Sr3Pb2Nb4O15 (P3m1)

This crystal was derived from Ba5Nb4O15 (P-3m1) by replacing 40% of the Ba by Sr in an ordered pattern, then replacing Sr by Pb, then replacing Ba by Sr.

Method
Structure relaxed by HSE06 in the program VASP. Relaxed separately: r2SCAN (VASP).

Computing times, on virtual CPUs of a shared Intel Xeon server
Method | k-points | One run
HSE06 (VASP) | 2×2×1 | 6 min on 8 CPUs
r2SCAN (VASP) | 4×4×2 | 3.2 min on 4 CPUs
mBEEF (VASP) | 4×4×2 | 5.8 min on 2 CPUs
r2SCANh (VASP) | 3×3×1 | 5.4 min on 12 CPUs
One run is the wall time to compute the 24-atom cell from scratch, at fixed geometry with those k-points, plus any analysis of its bands, orbitals and charges, which differs between methods. Semilocal runs correct the energies, forces and stresses of HSE06 (VASP) for a coarse k-mesh, and a single run's time leaves them out.

A machine-learned potential finds that this structure, once disturbed, distorts and gains at least 9 meV per atom. Spin-orbit coupling is left out of the properties listed below, though the crystal holds Pb. The HSE06 k-mesh is coarse, which can put its gap about 0.1 eV off.

Structure
The crystal is trigonal (P3m1). Its primitive cell in extended XYZ format, in Å:
24
Lattice="5.6695 0 0 -2.8347 4.9099 0 0 0 11.5166" pbc="T T T"
O 0 4.903 0.044
O -1.411 2.458 0.044
O 1.411 2.458 0.044
O -1.405 4.085 4.496
O 4.246 0.822 7.022
O 0 1.651 4.496
O 2.835 3.266 7.022
O 1.405 4.085 4.496
O 1.424 0.822 7.022
O -1.431 4.099 9.338
O 4.242 0.824 2.277
O 0 1.621 9.338
O 2.835 3.261 2.277
O 1.431 4.099 9.338
O 1.428 0.824 2.277
Nb 0 0 3.65
Nb 0 0 7.827
Nb 0 3.273 10.299
Nb 2.835 1.637 1.223
Pb 0 0 11.434
Pb 0 3.273 6.271
Sr 0 3.273 2.431
Sr 2.835 1.637 8.961
Sr 2.835 1.637 5.058

Stability
At 0 K, the machine-learned potential MACE-MPA-0 finds it unstable, with imaginary vibration at the zone centre (down to 123i cm⁻¹).

Properties
Property | Method and value
Band gap (eV) | HSE06 gives 4.22, r2SCAN gives 3.17
Formation energy (eV/atom) | HSE06 gives −2.703, r2SCAN gives −2.880
Volume per atom (Å³) | HSE06 gives 13.36, r2SCAN gives 13.45
Harmonic-mean electron mass (m_e) | r2SCAN gives 0.886

In HSE06 the gap is indirect. mBJ in the program VASP has no result, as it failed a test of convergence.